Relaxed structures: PtSe2

Sheets with different numbers of (0001) layers were taken from layered PtSe2, stacked as in the bulk. Each sheet stands free in vacuum, and its atoms and in-plane lattice relaxed.

A sheet of PtSe2 (P-3m1), 1 layer, relaxed in PBE+D3(BJ) (GPAW):
3
Lattice="3.7034 0 0 -1.8517 3.2073 0 0 0 15.5579" pbc="T T F"
Se 0 2.138 6.451
Pt 0 0 7.779
Se 1.852 1.069 9.107

A sheet of PtSe2 (P-3m1), 2 layers, relaxed in PBE+D3(BJ) (GPAW):
6
Lattice="3.7309 0 0 -1.8654 3.231 0 0 0 20.371" pbc="T T F"
Se 0 2.154 6.382
Pt 0 0 7.708
Se 1.865 1.077 9.001
Se 0 2.154 11.37
Pt 0 0 12.663
Se 1.865 1.077 13.989

A sheet of PtSe2 (P-3m1), 3 layers, relaxed in PBE+D3(BJ) (GPAW):
9
Lattice="3.7452 0 0 -1.8726 3.2434 0 0 0 25.184" pbc="T T F"
Se 0 2.162 6.383
Pt 0 0 7.702
Se 1.873 1.081 8.987
Se 0 2.162 11.296
Pt 0 0 12.592
Se 1.873 1.081 13.888
Se 0 2.162 16.197
Pt 0 0 17.482
Se 1.873 1.081 18.801
